Tetragonal MgSn2ZnO4 from first principles

This crystal was modelled from CdSn2ZnO4 (P4/nmm; itself made from SnO by substitution) by replacing Cd by Mg.

Method
The DFT code relaxed the cell in PBE+D3(BJ), with the DFT code's soft PAW datasets, plane waves to 420 eV, Gaussian smearing of 0.1 eV. A copy was also relaxed with r2SCAN+D3(BJ).

Computing times, on virtual CPUs of a shared Intel Xeon (Granite Rapids) server
Method | k-points | One run
PBE+D3(BJ) | 7×7×2 | 91 s on 1 CPU
r2SCAN+D3(BJ) | 7×7×2 | 45 s on 1 CPU
One run is the wall time to compute the 16-atom cell from scratch, at fixed geometry with those k-points, plus any analysis of its bands, orbitals and charges, which differs between methods.

A machine-learned potential finds that this structure, once disturbed, distorts and gains at least 119 meV per atom. In PBE+D3(BJ), the valence edge lies off the points of symmetry and was only roughly located, which at times puts the hole mass 10% or more off.

Properties
Band gap (eV): PBE+D3(BJ) gives 1.40, r2SCAN+D3(BJ) gives 1.64
Formation energy (eV/atom): PBE+D3(BJ) gives −1.522, r2SCAN+D3(BJ) gives −1.642
Volume per atom (Å³): PBE+D3(BJ) gives 14.69, r2SCAN+D3(BJ) gives 14.43
Harmonic-mean electron mass (m_e): PBE+D3(BJ) gives 0.411, r2SCAN+D3(BJ) gives 0.408
Harmonic-mean hole mass (m_e): PBE+D3(BJ) gives 0.74, r2SCAN+D3(BJ) gives 0.68

In PBE+D3(BJ) the gap is indirect; the valence edge is mainly O p and Sn s.

Structure
The crystal is tetragonal (P4/nmm). Its primitive cell in fractional coordinates:
a, b, c = 3.879, 3.879, 15.619 Å; α, β, γ = 90°, 90°, 90°
O 0.5 0.5 0.5963
O 0 0 0.5963
O 0.5 0.5 0.8994
O 0 0 0.8994
O 0.5 0.5 0.1006
O 0 0 0.1006
O 0.5 0.5 0.4037
O 0 0 0.4037
Zn 0 0.5 0.9345
Zn 0.5 0 0.0655
Mg 0 0.5 0.4346
Mg 0.5 0 0.5654
Sn 0 0.5 0.6698
Sn 0.5 0 0.8266
Sn 0 0.5 0.1734
Sn 0.5 0 0.3302

Mg has 4 O at 2.00 Å; Zn has 4 O at 2.02 Å; Sn has 4 O at 2.25 Å.